Tetragonal Ca2AuAgSb4 from first principles

This crystal was built from La2AuAgSb4 (P-4m2; itself made from LaAgSb2 by substitution) by replacing La by Ca.

PBEsol: plane-wave DFT, gave the structure
PET-OMat-S: machine-learned potential, relaxed for itself
r2SCAN: meta-GGA DFT, relaxed for itself

Computing times, on virtual CPUs of a shared Intel Xeon (Granite Rapids) server
Method | k-points | One run
PBEsol | 9×9×4 | 32 s on 2 CPUs
r2SCAN | 9×9×4 | 55 s on 4 CPUs
PET-OMat-S | n/a | under 1 s on 1 CPU
One run is the wall time to compute the 8-atom cell from scratch, at fixed geometry with those k-points, plus any analysis of its bands, orbitals and charges, which differs between methods.

The density of states is a broadened average over interpolated bands, and can be 20% or more from the value at the Fermi level itself.

The crystal is tetragonal, P-4m2 (No. 115), with a = 4.428 Å, c = 9.825 Å. Its sites are Ag 1b (1/2, 1/2, 0); Sb 2g (1/2, 0, 0.179), 1d (0, 0, 1/2), 1c (1/2, 1/2, 1/2); Ca 2g (0, 1/2, 0.248); Au 1a (0, 0, 0).

At 0 K, PET-OMat-S finds it unstable against strain.

Method | Formation energy (eV/atom) | Volume per atom (Å³) | Density of states at E_F (states/eV per atom)
PBEsol | −0.537 | 24.08 | 0.47
PET-OMat-S | −0.509 | 25.46 | n/a
r2SCAN | −0.552 | 25.34 | 0.50

It has no band gap in PBEsol.